Relaxed structures: RbHS

In RbHS, one Rb atom in 12 was replaced by K, Cs or Ra. All runs used one cell of 36 atoms, in which the atoms and the lattice relaxed.

RbHS (R3m), relaxed in r2SCAN (our DFT code):
{"group": "R3m", "cell": {"a": 5.213, "c": 10.155}, "sites": [["H", "3a", 0, 0, 0.6287], ["Rb", "3a", 0, 0, 0.9983], ["S", "3a", 0, 0, 0.4963]]}

RbHS (R3m), relaxed in rev-vdW-DF2 (CP2K):
{"group": "R3m", "cell": {"a": 5.229, "c": 9.953}, "sites": [["H", "3a", 0, 0, 0.3688], ["Rb", "3a", 0, 0, 0.0023], ["S", "3a", 0, 0, 0.5057]]}

K substituting for Rb in RbHS (R3m), 1 in 12, relaxed in r2SCAN (our DFT code):
{"group": "P3m1", "cell": {"a": 10.384, "c": 10.132}, "sites": [["H", "1a", 0, 0, 0.6288], ["H", "1b", "1/3", "2/3", 0.2958], ["H", "1c", "2/3", "1/3", 0.9613], ["H", "3d", 0.1638, 0.3275, 0.9663], ["H", "3d", 0.3283, 0.1641, 0.2916], ["H", "3d", 0.5008, 0.0016, 0.6288], ["K", "1a", 0, 0, 0.9992], ["Rb", "1b", "1/3", "2/3", 0.6683], ["Rb", "1c", "2/3", "1/3", 0.3289], ["Rb", "3d", 0.0002, 0.5001, 0.9977], ["Rb", "3d", 0.1665, 0.333, 0.3308], ["Rb", "3d", 0.3324, 0.1662, 0.6656], ["S", "1a", 0, 0, 0.496], ["S", "1b", "1/3", "2/3", 0.1631], ["S", "1c", "2/3", "1/3", 0.8286], ["S", "3d", 0.0004, 0.5002, 0.4961], ["S", "3d", 0.1634, 0.3268, 0.8336], ["S", "3d", 0.3279, 0.164, 0.1589]]}

K substituting for Rb in RbHS (R3m), 1 in 12, relaxed in PBEsol (our DFT code):
{"group": "P3m1", "cell": {"a": 10.266, "c": 9.958}, "sites": [["H", "1a", 0, 0, 0.631], ["H", "1b", "1/3", "2/3", 0.9634], ["H", "1c", "2/3", "1/3", 0.298], ["H", "3d", 0.0009, 0.5004, 0.6308], ["H", "3d", 0.1644, 0.3287, 0.2937], ["H", "3d", 0.3282, 0.1641, 0.968], ["K", "1a", 0, 0, 0.999], ["Rb", "1b", "1/3", "2/3", 0.329], ["Rb", "1c", "2/3", "1/3", 0.6672], ["Rb", "3d", 0.1663, 0.3327, 0.6653], ["Rb", "3d", 0.333, 0.1665, 0.3308], ["Rb", "3d", 0.5001, 0.0002, 0.9976], ["S", "1a", 0, 0, 0.4946], ["S", "1b", "1/3", "2/3", 0.827], ["S", "1c", "2/3", "1/3", 0.1616], ["S", "3d", 0.1641, 0.3282, 0.1572], ["S", "3d", 0.3275, 0.1637, 0.8315], ["S", "3d", 0.5001, 0.0002, 0.4944]]}

Cs substituting for Rb in RbHS (R3m), 1 in 12, relaxed in r2SCAN (our DFT code):
{"group": "P3m1", "cell": {"a": 10.483, "c": 10.194}, "sites": [["Cs", "1a", 0, 0, 0.9964], ["H", "1a", 0, 0, 0.6291], ["H", "1b", "1/3", "2/3", 0.2948], ["H", "1c", "2/3", "1/3", 0.9633], ["H", "3d", 0.0037, 0.5019, 0.6282], ["H", "3d", 0.1707, 0.3415, 0.9561], ["H", "3d", 0.3402, 0.1701, 0.3001], ["Rb", "1b", "1/3", "2/3", 0.6591], ["Rb", "1c", "2/3", "1/3", 0.3355], ["Rb", "3d", 0.1667, 0.3334, 0.333], ["Rb", "3d", 0.3349, 0.1674, 0.6642], ["Rb", "3d", 0.5001, 0.0002, 0.9993], ["S", "1a", 0, 0, 0.4972], ["S", "1b", "1/3", "2/3", 0.1628], ["S", "1c", "2/3", "1/3", 0.8313], ["S", "3d", 0.1708, 0.3417, 0.8242], ["S", "3d", 0.3394, 0.1697, 0.1682], ["S", "3d", 0.5005, 0.0009, 0.4963]]}

Cs substituting for Rb in RbHS (R3m), 1 in 12, relaxed in PBEsol (our DFT code):
{"group": "P3m1", "cell": {"a": 10.355, "c": 10.017}, "sites": [["Cs", "1a", 0, 0, 0.9964], ["H", "1a", 0, 0, 0.6303], ["H", "1b", "1/3", "2/3", 0.2966], ["H", "1c", "2/3", "1/3", 0.9648], ["H", "3d", 0.0011, 0.5006, 0.6305], ["H", "3d", 0.1694, 0.3387, 0.9588], ["H", "3d", 0.3394, 0.1697, 0.3019], ["Rb", "1b", "1/3", "2/3", 0.661], ["Rb", "1c", "2/3", "1/3", 0.3346], ["Rb", "3d", 0.1668, 0.3336, 0.332], ["Rb", "3d", 0.3341, 0.167, 0.664], ["Rb", "3d", 0.5001, 0.0001, 0.9986], ["S", "1a", 0, 0, 0.4947], ["S", "1b", "1/3", "2/3", 0.1609], ["S", "1c", "2/3", "1/3", 0.8292], ["S", "3d", 0.1704, 0.3409, 0.8232], ["S", "3d", 0.3395, 0.1697, 0.1662], ["S", "3d", 0.5002, 0.0003, 0.4948]]}

Cs substituting for Rb in RbHS (R3m), 1 in 12, relaxed in rev-vdW-DF2 (CP2K):
{"group": "P3m1", "cell": {"a": 10.518, "c": 9.987}, "sites": [["Cs", "1a", 0, 0, 0.9956], ["H", "1a", 0, 0, 0.6317], ["H", "1b", "1/3", "2/3", 0.2967], ["H", "1c", "2/3", "1/3", 0.9666], ["H", "3d", 0.0043, 0.5022, 0.6307], ["H", "3d", 0.1713, 0.3425, 0.9581], ["H", "3d", 0.3403, 0.1702, 0.3032], ["Rb", "1b", "1/3", "2/3", 0.6581], ["Rb", "1c", "2/3", "1/3", 0.3345], ["Rb", "3d", 0.1667, 0.3335, 0.3323], ["Rb", "3d", 0.3352, 0.1676, 0.6637], ["Rb", "3d", 0.5002, 0.0003, 0.9988], ["S", "1a", 0, 0, 0.4953], ["S", "1b", "1/3", "2/3", 0.1602], ["S", "1c", "2/3", "1/3", 0.8302], ["S", "3d", 0.1709, 0.3417, 0.8217], ["S", "3d", 0.3398, 0.1699, 0.1668], ["S", "3d", 0.5005, 0.001, 0.4944]]}

Ra substituting for Rb in RbHS (R3m), 1 in 12, relaxed in r2SCAN (our DFT code):
{"group": "P3m1", "cell": {"a": 10.381, "c": 10.182}, "sites": [["H", "1a", 0, 0, 0.6256], ["H", "1b", "1/3", "2/3", 0.287], ["H", "1c", "2/3", "1/3", 0.961], ["H", "3d", 0.1739, 0.3477, 0.9661], ["H", "3d", 0.3155, 0.1578, 0.2914], ["H", "3d", 0.5008, 0.0015, 0.629], ["Ra", "1a", 0, 0, 0.0029], ["Rb", "1b", "1/3", "2/3", 0.6699], ["Rb", "1c", "2/3", "1/3", 0.3333], ["Rb", "3d", 0.1698, 0.3396, 0.3377], ["Rb", "3d", 0.3361, 0.1681, 0.661], ["Rb", "3d", 0.5019, 0.0039, 0.9989], ["S", "1a", 0, 0, 0.4924], ["S", "1b", "1/3", "2/3", 0.1545], ["S", "1c", "2/3", "1/3", 0.8285], ["S", "3d", 0.0005, 0.5003, 0.4964], ["S", "3d", 0.1605, 0.321, 0.8352], ["S", "3d", 0.3258, 0.1629, 0.1588]]}

Ra substituting for Rb in RbHS (R3m), 1 in 12, relaxed in PBEsol (our DFT code):
{"group": "P3m1", "cell": {"a": 10.264, "c": 9.959}, "sites": [["H", "1a", 0, 0, 0.3728], ["H", "1b", "1/3", "2/3", 0.7112], ["H", "1c", "2/3", "1/3", 0.0373], ["H", "3d", 0.1733, 0.3466, 0.0306], ["H", "3d", 0.3146, 0.1573, 0.7063], ["H", "3d", 0.5016, 0.0033, 0.3681], ["Ra", "1a", 0, 0, 0.9983], ["Rb", "1b", "1/3", "2/3", 0.3305], ["Rb", "1c", "2/3", "1/3", 0.6669], ["Rb", "3d", 0.1698, 0.3396, 0.6629], ["Rb", "3d", 0.3357, 0.1679, 0.3398], ["Rb", "3d", 0.502, 0.004, 0.0018], ["S", "1a", 0, 0, 0.5105], ["S", "1b", "1/3", "2/3", 0.8481], ["S", "1c", "2/3", "1/3", 0.1742], ["S", "3d", 0.0006, 0.5003, 0.5051], ["S", "3d", 0.1604, 0.3208, 0.1661], ["S", "3d", 0.3256, 0.1628, 0.8432]]}
